Relaxed structures: TaVMn

In TaVMn, every V atom was replaced by Ti, Nb or Mo. Each began in the structure of TaVMn, and the atoms and the lattice relaxed within its symmetry.

TaTiMn (Imma), held on the lattice of TaVMn, relaxed in PBEsol (VASP):
{"group": "Imma", "cell": {"a": 4.918, "b": 4.924, "c": 6.76}, "sites": [["Mn", "4a", 0, 0, 0], ["Ta", "4e", 0, 0.25, 0.6299], ["Ti", "4c", 0.25, 0.25, 0.25]]}
